Relaxed structures: Ba2CaRuO6

In Ba2CaRuO6, a fraction x of the Ba atoms was replaced by Sr. Every composition used one cell of 10 atoms with 2 of these sites, and the atoms and the lattice relaxed.

BaSrCaRuO6 (I-4), spin-polarized, relaxed in r2SCAN:
{"group": "I-4", "cell": {"a": 5.787, "c": 8.401}, "sites": [["Ba", "2d", 0, 0.5, 0.75], ["Ca", "2a", 0, 0, 0], ["O", "4e", 0, 0, 0.2696], ["O", "8g", 0.18, 0.7245, 0.4908], ["Ru", "2b", 0, 0, 0.5], ["Sr", "2c", 0, 0.5, 0.25]]}

BaSrCaRuO6 (I-4), spin-polarized, relaxed in HSE06:
{"group": "I-4", "cell": {"a": 5.748, "c": 8.466}, "sites": [["Ba", "2d", 0, 0.5, 0.75], ["Ca", "2a", 0, 0, 0], ["O", "4e", 0, 0, 0.2691], ["O", "8g", 0.1732, 0.7239, 0.4919], ["Ru", "2b", 0, 0, 0.5], ["Sr", "2c", 0, 0.5, 0.25]]}
